Relaxed structures: Ga5AlAs2Sb4

In Ga5AlAs2Sb4, one Sb atom in 8 (site 4 of 4) was replaced by Sn or Bi. All runs used one cell of 24 atoms, in which the atoms and the lattice relaxed.

Ga5AlAs2Sb4 (Pmm2), relaxed in r2SCAN (our DFT code):
{"group": "Pmm2", "cell": {"a": 4.241, "b": 4.242, "c": 17.905}, "sites": [["Al", "1a", 0, 0, 0.0079], ["As", "1b", 0, 0.5, 0.2588], ["As", "1c", 0.5, 0, 0.4089], ["Ga", "1a", 0, 0, 0.3338], ["Ga", "1a", 0, 0, 0.6583], ["Ga", "1d", 0.5, 0.5, 0.1833], ["Ga", "1d", 0.5, 0.5, 0.4844], ["Ga", "1d", 0.5, 0.5, 0.8322], ["Sb", "1b", 0, 0.5, 0.5715], ["Sb", "1b", 0, 0.5, 0.9195], ["Sb", "1c", 0.5, 0, 0.0961], ["Sb", "1c", 0.5, 0, 0.7453]]}

Ga5AlAs2Sb4 (Pmm2), relaxed in PBEsol (our DFT code):
{"group": "Pmm2", "cell": {"a": 4.23, "b": 4.232, "c": 17.834}, "sites": [["Al", "1a", 0, 0, 0.0079], ["As", "1b", 0, 0.5, 0.2589], ["As", "1c", 0.5, 0, 0.4089], ["Ga", "1a", 0, 0, 0.3339], ["Ga", "1a", 0, 0, 0.6582], ["Ga", "1d", 0.5, 0.5, 0.1834], ["Ga", "1d", 0.5, 0.5, 0.4844], ["Ga", "1d", 0.5, 0.5, 0.8322], ["Sb", "1b", 0, 0.5, 0.5714], ["Sb", "1b", 0, 0.5, 0.9194], ["Sb", "1c", 0.5, 0, 0.0962], ["Sb", "1c", 0.5, 0, 0.7452]]}

Ga5AlAs2Sb4 (Pmm2), relaxed in BEEF-vdW (VASP):
{"group": "Pmm2", "cell": {"a": 4.321, "b": 4.325, "c": 18.249}, "sites": [["Al", "1a", 0, 0, 0.0078], ["As", "1b", 0, 0.5, 0.2581], ["As", "1c", 0.5, 0, 0.4089], ["Ga", "1a", 0, 0, 0.3335], ["Ga", "1a", 0, 0, 0.6586], ["Ga", "1d", 0.5, 0.5, 0.1824], ["Ga", "1d", 0.5, 0.5, 0.4846], ["Ga", "1d", 0.5, 0.5, 0.8329], ["Sb", "1b", 0, 0.5, 0.5718], ["Sb", "1b", 0, 0.5, 0.9205], ["Sb", "1c", 0.5, 0, 0.095], ["Sb", "1c", 0.5, 0, 0.746]]}

Ga5AlAs2Sb4 (Pmm2), relaxed in r2SCAN+rVV10 (our DFT code):
{"group": "Pmm2", "cell": {"a": 4.224, "b": 4.226, "c": 17.833}, "sites": [["Al", "1a", 0, 0, 0.0079], ["As", "1b", 0, 0.5, 0.259], ["As", "1c", 0.5, 0, 0.4089], ["Ga", "1a", 0, 0, 0.3339], ["Ga", "1a", 0, 0, 0.6581], ["Ga", "1d", 0.5, 0.5, 0.1836], ["Ga", "1d", 0.5, 0.5, 0.4843], ["Ga", "1d", 0.5, 0.5, 0.8321], ["Sb", "1b", 0, 0.5, 0.5713], ["Sb", "1b", 0, 0.5, 0.9194], ["Sb", "1c", 0.5, 0, 0.0963], ["Sb", "1c", 0.5, 0, 0.7451]]}

Sn substituting for Sb (site 4 of 4) in Ga5AlAs2Sb4 (Pmm2), 1 in 8, relaxed in r2SCAN (our DFT code):
24
Lattice="-4.2269 4.1934 0 -4.2269 -4.1934 0 4.2269 0 18.173" pbc="T T T"
Al -4.227 0.003 0.179
Al 0 -0.003 0.179
Sb -6.34 0 1.766
Sb -2.113 0 1.766
Ga -2.103 -2.097 3.361
Ga -2.124 2.097 3.361
As -4.227 -2.097 4.707
As -4.227 2.097 4.727
Ga -4.227 -0.005 6.078
Ga 0 0.005 6.078
As -6.34 0 7.431
As -2.113 0 7.431
Ga -2.109 -2.097 8.797
Ga -2.118 2.097 8.797
Sb 0 -2.097 10.376
Sb 0 2.097 10.36
Ga -4.227 -0.008 11.942
Ga 0 0.008 11.942
Sb -2.113 0 13.518
Sb 2.113 0 13.518
Ga -2.156 -2.097 15.118
Ga -2.071 2.097 15.118
Sb 0 -2.097 16.662
Sn 0 2.097 16.691

Sn substituting for Sb (site 4 of 4) in Ga5AlAs2Sb4 (Pmm2), 1 in 8, relaxed in PBEsol (our DFT code):
24
Lattice="-4.2175 4.1799 0 -4.2175 -4.1799 0 4.2175 0 18.1108" pbc="T T T"
Al -4.217 0.001 0.175
Al 0 -0.001 0.175
Sb -6.326 0 1.759
Sb -2.109 0 1.759
Ga -2.096 -2.09 3.351
Ga -2.121 2.09 3.351
As -4.217 -2.09 4.687
As -4.217 2.09 4.712
Ga -4.217 -0.006 6.058
Ga 0 0.006 6.058
As -6.326 0 7.406
As -2.109 0 7.406
Ga -2.103 -2.09 8.767
Ga -2.115 2.09 8.767
Sb 0 -2.09 10.343
Sb 0 2.09 10.323
Ga -4.217 -0.009 11.904
Ga 0 0.009 11.904
Sb -2.109 0 13.472
Sb 2.109 0 13.472
Ga -2.152 -2.09 15.069
Ga -2.065 2.09 15.069
Sb 0 -2.09 16.598
Sn 0 2.09 16.634

Sn substituting for Sb (site 4 of 4) in Ga5AlAs2Sb4 (Pmm2), 1 in 8, relaxed in BEEF-vdW (VASP):
24
Lattice="-4.3034 4.2795 0 -4.3034 -4.2795 0 4.3034 0 18.5445" pbc="T T T"
Al -4.303 -0.012 0.186
Al 0 0.012 0.186
Sb -6.455 0 1.786
Sb -2.152 0 1.786
Ga -2.141 -2.14 3.42
Ga -2.162 2.14 3.42
As -4.303 -2.14 4.795
As -4.303 2.14 4.816
Ga -4.303 -0.004 6.198
Ga 0 0.004 6.198
As -6.455 0 7.583
As -2.152 0 7.583
Ga -2.148 -2.14 8.978
Ga -2.155 2.14 8.978
Sb 0 -2.14 10.588
Sb 0 2.14 10.576
Ga -4.303 -0.005 12.183
Ga 0 0.005 12.183
Sb -2.152 0 13.798
Sb 2.152 0 13.798
Ga -2.207 -2.14 15.429
Ga -2.097 2.14 15.429
Sb 0 -2.14 17.017
Sn 0 2.14 17.074

Sn substituting for Sb (site 4 of 4) in Ga5AlAs2Sb4 (Pmm2), 1 in 8, relaxed in r2SCAN+rVV10 (our DFT code):
24
Lattice="-4.2115 4.175 0 -4.2115 -4.175 0 4.2115 0 18.1014" pbc="T T T"
Al -4.211 0.003 0.178
Al 0 -0.003 0.178
Sb -6.317 0 1.762
Sb -2.106 0 1.762
Ga -2.094 -2.088 3.352
Ga -2.117 2.088 3.352
As -4.211 -2.088 4.689
As -4.211 2.088 4.712
Ga -4.211 -0.006 6.056
Ga 0 0.006 6.056
As -6.317 0 7.401
As -2.106 0 7.401
Ga -2.1 -2.088 8.761
Ga -2.111 2.088 8.761
Sb 0 -2.088 10.334
Sb 0 2.088 10.316
Ga -4.211 -0.009 11.895
Ga 0 0.009 11.895
Sb -2.106 0 13.463
Sb 2.106 0 13.463
Ga -2.147 -2.088 15.058
Ga -2.065 2.088 15.058
Sb 0 -2.088 16.592
Sn 0 2.088 16.621

Bi substituting for Sb (site 4 of 4) in Ga5AlAs2Sb4 (Pmm2), 1 in 8, relaxed in r2SCAN (our DFT code):
24
Lattice="-4.2517 4.2529 0 -4.2517 -4.2529 0 4.2517 0 17.9549" pbc="T T T"
Al -4.252 -0.039 0.178
Al 0 0.039 0.178
Sb -6.378 0 1.753
Sb -2.126 0 1.753
Ga -2.114 -2.126 3.313
Ga -2.138 2.126 3.313
As -4.252 -2.126 4.651
As -4.252 2.126 4.672
Ga -4.252 -0.006 6.001
Ga 0 0.006 6.001
As -6.378 0 7.342
As -2.126 0 7.342
Ga -2.119 -2.126 8.691
Ga -2.133 2.126 8.691
Sb 0 2.126 10.234
Sb 0 -2.126 10.257
Ga -4.252 -0.012 11.797
Ga 0 0.012 11.797
Sb -2.126 0 13.353
Sb 2.126 0 13.353
Ga -2.092 -2.126 14.906
Ga -2.16 2.126 14.906
Sb 0 -2.126 16.506
Bi 0 2.126 16.516

Bi substituting for Sb (site 4 of 4) in Ga5AlAs2Sb4 (Pmm2), 1 in 8, relaxed in PBEsol (our DFT code):
24
Lattice="-4.2426 4.2436 0 -4.2426 -4.2436 0 4.2426 0 17.8933" pbc="T T T"
Al -4.243 -0.042 0.179
Al 0 0.042 0.179
Sb -6.364 0 1.751
Sb -2.121 0 1.751
Ga -2.108 -2.122 3.306
Ga -2.135 2.122 3.306
As -4.243 -2.122 4.635
As -4.243 2.122 4.66
Ga -4.243 -0.008 5.982
Ga 0 0.008 5.982
As -6.364 0 7.317
As -2.121 0 7.317
Ga -2.113 -2.122 8.659
Ga -2.13 2.122 8.659
Sb 0 -2.122 10.222
Sb 0 2.122 10.195
Ga -4.243 -0.013 11.754
Ga 0 0.013 11.754
Sb -2.121 0 13.305
Sb 2.121 0 13.305
Ga -2.087 -2.122 14.852
Ga -2.155 2.122 14.852
Sb 0 -2.122 16.445
Bi 0 2.122 16.458

Bi substituting for Sb (site 4 of 4) in Ga5AlAs2Sb4 (Pmm2), 1 in 8, relaxed in BEEF-vdW (VASP):
24
Lattice="-4.3351 4.3383 0 -4.3351 -4.3383 0 4.3351 0 18.3072" pbc="T T T"
Al -4.335 -0.042 0.184
Al 0 0.042 0.184
Sb -6.503 0 1.768
Sb -2.168 0 1.768
Ga -2.155 -2.169 3.359
Ga -2.18 2.169 3.359
As -4.335 -2.169 4.728
As -4.335 2.169 4.749
Ga -4.335 -0.006 6.111
Ga 0 0.006 6.111
As -6.503 0 7.485
As -2.168 0 7.485
Ga -2.16 -2.169 8.863
Ga -2.175 2.169 8.863
Sb 0 2.169 10.441
Sb 0 -2.169 10.465
Ga -4.335 -0.012 12.036
Ga 0 0.012 12.036
Sb -2.168 0 13.627
Sb 2.168 0 13.627
Ga -2.128 -2.169 15.211
Ga -2.207 2.169 15.211
Sb 0 -2.169 16.851
Bi 0 2.169 16.857

Bi substituting for Sb (site 4 of 4) in Ga5AlAs2Sb4 (Pmm2), 1 in 8, relaxed in r2SCAN+rVV10 (our DFT code):
24
Lattice="-4.2354 4.2366 0 -4.2354 -4.2366 0 4.2354 0 17.8804" pbc="T T T"
Al -4.235 -0.04 0.178
Al 0 0.04 0.178
Sb -6.353 0 1.75
Sb -2.118 0 1.75
Ga -2.105 -2.118 3.304
Ga -2.13 2.118 3.304
As -4.235 -2.118 4.635
As -4.235 2.118 4.657
Ga -4.235 -0.007 5.978
Ga 0 0.007 5.978
As -6.353 0 7.311
As -2.118 0 7.311
Ga -2.11 -2.118 8.653
Ga -2.125 2.118 8.653
Sb 0 -2.118 10.213
Sb 0 2.118 10.188
Ga -4.235 -0.013 11.745
Ga 0 0.013 11.745
Sb -2.118 0 13.295
Sb 2.118 0 13.295
Ga -2.084 -2.118 14.841
Ga -2.152 2.118 14.841
Sb 0 -2.118 16.435
Bi 0 2.118 16.445
